Computed properties of Ca2FeO2Cl2 (I4/mmm)

This crystal was derived from Ca2CuO2Cl2 (I4/mmm) by replacing Cu by Fe.

How was it computed?
The geometry is from PBEsol (GPAW, 800 eV cutoff) under symmetry constraints. Single-point runs followed with r2SCAN (VASP). Values from the machine-learned potential MACE-MPA-0 follow a separate relaxation.

Computing times, on virtual CPUs of a shared server
Method | k-points | One run
PBEsol (GPAW) | 9×9×9 | 8.9 min on 8 CPUs
r2SCAN (VASP) | 9×9×9 | not given
MACE-MPA-0 | n/a | under 1 s on 1 CPU
One run is the wall time to compute the 7-atom cell from scratch, at fixed geometry with those k-points, plus any analysis of its bands, orbitals and charges, which differs between methods.

A machine-learned potential finds that this structure, once disturbed, distorts and gains at least 29 meV per atom. The density of states is a broadened average over interpolated bands, and can be 20% or more from the value at the Fermi level itself. PBEsol often misses the gap of magnetic compounds like this one. The spins were started parallel, and another order may lie lower.

Where are the atoms?
{"space_group": "I4/mmm (No. 139)", "abc_angstrom": [3.88, 3.88, 14.568], "angles": [90, 90, 90], "sites": [["O", "4c", 0, 0.5, 0], ["Cl", "4e", 0, 0, 0.1818], ["Ca", "4e", 0, 0, 0.395], ["Fe", "2a", 0, 0, 0]]}

What does the calculation predict?
Property | Method and value
Formation energy (eV/atom) | PBEsol gives −2.168
Spin moment per atom (μB) | PBEsol gives 0.46, r2SCAN gives 0.52
Volume per atom (Å³) | PBEsol gives 15.67, MACE-MPA-0 gives 16.85
Bulk modulus (GPa) | MACE-MPA-0 gives 78
Density of states at E_F (states/eV per atom) | PBEsol gives 0.25, r2SCAN gives 0.20

It has no band gap in PBEsol, and the states at the Fermi level are mainly Fe d.

What is known of its stability?
At 0 K, MACE-MPA-0 finds it unstable, with imaginary vibration in a supercell of 28 atoms (down to 105i cm⁻¹).